Relaxed structures: K

Hydrostatic pressure was applied to K. The atoms and the lattice relaxed at each pressure.

K (Im-3m), at 1 GPa, relaxed in PBEsol (our DFT code):
{"group": "Im-3m", "cell": {"a": 4.899}, "sites": [["K", "2a", 0, 0, 0]]}

K (Im-3m), at 1 GPa, relaxed in PBE+D3(BJ) (Quantum ESPRESSO):
{"group": "Im-3m", "cell": {"a": 4.873}, "sites": [["K", "2a", 0, 0, 0]]}

K (Im-3m), at 1 GPa, relaxed in r2SCAN (our DFT code):
{"group": "Im-3m", "cell": {"a": 5.002}, "sites": [["K", "2a", 0, 0, 0]]}

K (Im-3m), at 1 GPa, relaxed in LDA (SIESTA):
{"group": "Im-3m", "cell": {"a": 4.71}, "sites": [["K", "2a", 0, 0, 0]]}

K (Im-3m), at 2 GPa, relaxed in PBE+D3(BJ) (Quantum ESPRESSO):
{"group": "Im-3m", "cell": {"a": 4.696}, "sites": [["K", "2a", 0, 0, 0]]}

K (Im-3m), at 2 GPa, relaxed in r2SCAN (our DFT code):
{"group": "Im-3m", "cell": {"a": 4.805}, "sites": [["K", "2a", 0, 0, 0]]}

K (Im-3m), at 2 GPa, relaxed in LDA (SIESTA):
{"group": "Im-3m", "cell": {"a": 4.567}, "sites": [["K", "2a", 0, 0, 0]]}

K (Im-3m), at 3 GPa, relaxed in PBEsol (our DFT code):
{"group": "Im-3m", "cell": {"a": 4.582}, "sites": [["K", "2a", 0, 0, 0]]}

K (Im-3m), at 3 GPa, relaxed in PBE+D3(BJ) (Quantum ESPRESSO):
{"group": "Im-3m", "cell": {"a": 4.569}, "sites": [["K", "2a", 0, 0, 0]]}

K (Im-3m), at 3 GPa, relaxed in r2SCAN (our DFT code):
{"group": "Im-3m", "cell": {"a": 4.666}, "sites": [["K", "2a", 0, 0, 0]]}

K (Im-3m), at 3 GPa, relaxed in LDA (SIESTA):
{"group": "Im-3m", "cell": {"a": 4.457}, "sites": [["K", "2a", 0, 0, 0]]}
